Crystal record: LiAgGeO3 (P212121)

LiAgGeO3 was built from Ag2GeO3 (P212121) by replacing 50% of the Ag by Li in an ordered pattern.

The geometry is from HSE06 (our DFT code, 420 eV cutoff) under symmetry constraints. Values from r2SCAN (our DFT code), the machine-learned potential SevenNet-0 and r2SCAN+D3(BJ) (our DFT code) follow a separate relaxation.

Computing times, on virtual CPUs of a shared Intel Xeon server
Method | k-points | One run
HSE06 (our DFT code) | 4×3×2 | 3.2 min on 2 CPUs
r2SCAN (our DFT code) | 5×3×2 | 1.8 min on 1 CPU
r2SCAN+D3(BJ) (our DFT code) | 5×3×2 | 63 s on 1 CPU
DSH (VASP) | 3×2×1 | not given
SevenNet-0 | n/a | under 1 s on 1 CPU
One run is the wall time to compute the 24-atom cell from scratch, at fixed geometry with those k-points, plus any analysis of its bands, orbitals and charges, which differs between methods. One run of DSH (VASP) leaves out the run for its permittivity. Semilocal runs correct the energies, forces and stresses of HSE06 (our DFT code) for a coarse k-mesh, and a single run's time leaves them out.

The HSE06 k-mesh is coarse, which can put its gap about 0.05 eV off.

The crystal is orthorhombic, P212121 (No. 19), with a = 4.698 Å, b = 6.331 Å, c = 10.152 Å. Its sites are O 4a (0.310, 0.103, 0.4765), 4a (0.350, 0.375, 0.2223), 4a (0.723, 0.151, 0.0511); Ge 4a (0.503, 0.380, 0.0672); Ag 4a (0.006, 0.124, 0.2762); Li 4a (0.469, 0.370, 0.4117). Li has 4 O at 1.96 to 2.03 Å; Ag has 4 O at 2.30 to 2.65 Å; Ge has 4 O at 1.72 to 1.79 Å.

Property | HSE06 | r2SCAN | SevenNet-0 | r2SCAN+D3(BJ)
Band gap (eV) | 2.53 | 1.41 | n/a | 1.42
Formation energy (eV/atom) | −1.422 | −1.513 | −1.413 | −1.533
Volume per atom (Å³) | 12.58 | 12.38 | 13.02 | 12.14
Bulk modulus (GPa) | n/a | n/a | 62 | n/a
Harmonic-mean electron mass (m_e) | n/a | 0.445 | n/a | 0.439
Harmonic-mean hole mass (m_e) | n/a | 2.79 | n/a | 2.97
Shear modulus (GPa) | n/a | n/a | 23 | n/a

In HSE06 the gap is indirect. The hybrid DSH in the program VASP disagrees on the band gap, giving 4.01 eV.

At 0 K, HSE06 finds no imaginary vibration at the zone centre.